TiPtAu7 (Imm2)

TiPtAu7 was derived from TiPt8 (I4/mmm) by replacing 87.5% of the Pt by Au in an ordered pattern.

r2SCAN: meta-GGA DFT (our DFT code), gave the structure
HSE06: hybrid DFT (our DFT code), relaxed for itself
PBEsol: plane-wave DFT (our DFT code), relaxed for itself
SevenNet-0: machine-learned potential, relaxed for itself

Computing times, on virtual CPUs of a shared AMD EPYC server
Method | k-points | One run
r2SCAN (our DFT code) | 9×9×9 | 3.8 min on 2 CPUs
r2SCAN (VASP) | 9×9×9 | not given
PBEsol (our DFT code) | 9×9×9 | 3.7 min on 1 CPU
r2SCAN+SOC (our DFT code) | 9×9×9 | 2.7 min on 6 CPUs
HISS (our DFT code) | 9×9×9 | 3.1 min on 16 CPUs
HSE06 (our DFT code) | 9×9×9 | 3.8 min on 16 CPUs
SevenNet-0 | n/a | under 1 s on 1 CPU
One run is the wall time to compute the 9-atom cell from scratch, at fixed geometry with those k-points, plus any analysis of its bands, orbitals and charges, which differs between methods.

HSE06 tends to make a metal's bands too wide and its moments too large, so a GGA is often nearer to measurement. The density of states is a broadened average over interpolated bands, and can be 20% or more from the value at the Fermi level itself.

{"space_group": "Imm2 (No. 44)", "abc_angstrom": [3.903, 9.013, 8.785], "angles": [90, 90, 90], "sites": [["Ti", "2a", 0, 0, 0.9812], ["Au", "4d", 0, 0.3274, 0.3366], ["Au", "4d", 0, 0.3426, 0.6543], ["Au", "4d", 0, 0.3385, 0.0069], ["Au", "2a", 0, 0, 0.3301], ["Pt", "2a", 0, 0, 0.6931]]}

Property | Method and value
Formation energy (eV/atom) | r2SCAN gives −0.141, HSE06 gives −0.126, PBEsol gives −0.145, SevenNet-0 gives −0.208
Volume per atom (Å³) | r2SCAN gives 17.17, HSE06 gives 17.18, PBEsol gives 16.63, SevenNet-0 gives 17.49
Bulk modulus (GPa) | SevenNet-0 gives 144
Density of states within 0.4 eV of E_F (states/eV per atom) | r2SCAN gives 0.61, HSE06 gives 0.44, PBEsol gives 0.71

It has no band gap in r2SCAN. It has none in HISS or HSE06 either.

At 0 K, SevenNet-0 finds no imaginary vibration in a supercell of 72 atoms. Its r2SCAN energy of mixing from TiPt8 and TiAu8 in the I4/mmm structure is +16 meV/atom.